YAu2In2 (I4/mmm)

YAu2In2 was modelled from LaAu2In2 (I4/mmm) by replacing La by Y.

r2SCAN: meta-GGA DFT (our DFT code), gave the structure
PBEsol: plane-wave DFT (our DFT code), relaxed for itself

Computing times, on virtual CPUs of a shared AMD EPYC server
Method | k-points | One run
r2SCAN (our DFT code) | 8×8×8 | 37 s on 1 CPU
PBEsol (our DFT code) | 8×8×8 | 23 s on 1 CPU
MS2 (VASP) | 8×8×8 | not given
HSE06 (our DFT code) | 7×7×7 | 51 s on 4 CPUs
HSE12 (our DFT code) | 7×7×7 | 58 s on 4 CPUs
One run is the wall time to compute the 5-atom cell from scratch, at fixed geometry with those k-points, plus any analysis of its bands, orbitals and charges, which differs between methods.

The plasma energy is the unscreened one, from the bands' slopes on the Fermi surface, which was sampled on a fine grid of its own, and not on the k-mesh. It is not the plasmon's energy, which is shifted by transitions between bands. Among metals that have been measured, Drude fits to optical data mostly come within 10% of such values for simple and noble metals. They are up to about 40% lower for transition metals and their compounds, and lower still for strongly correlated ones. The mean over directions is a root mean square. Spin-orbit coupling can matter with Au: in tests on metals with 5d elements, it lowered the plasma energy by 5% typically and 17% at most. The product ρλ of resistivity and mean free path follows from the Fermi surface alone, which was sampled on a fine grid of its own, and not on the k-mesh. It assumes one mean free path λ for all electrons, and gives neither ρ nor λ by itself. The smaller it is, the less resistivity a thin film's or wire's surfaces add. As a guide to real films it is rough: among metals that have been measured, fits to resistivity against thickness match it for some, and are larger for most, at times tenfold. The mean over directions is a harmonic one, and can be far from the value in any one direction: here the values in the basal plane and along c differ by a factor of up to 1.7. Spin-orbit coupling can matter with Au: in tests on W and Pt, it raised ρλ by 10 to 25%.

The crystal is tetragonal (I4/mmm). Its primitive cell in fractional coordinates:
a, b, c = 4.21, 4.21, 7.057 Å; α, β, γ = 107.36°, 72.64°, 90°
In 0.75 0.75 0.5
In 0.25 0.25 0.5
Y 0 0 0
Au 0.3964 0.6036 0.2071
Au 0.6036 0.3964 0.7929

At 0 K, PBEsol finds it unstable against strain.

Formation energy (eV/atom): r2SCAN gives −0.586, PBEsol gives −0.521
Volume per atom (Å³): r2SCAN gives 22.68, PBEsol gives 22.19
Drude plasma energy (mean over directions), in eV: r2SCAN gives 5.78, PBEsol gives 5.74
Resistivity times mean free path, ρλ (mean over directions), in 10⁻¹⁶ Ω m²: r2SCAN gives 13.0, PBEsol gives 12.7

It has no band gap in r2SCAN. It has none in HSE06 or HSE12 either.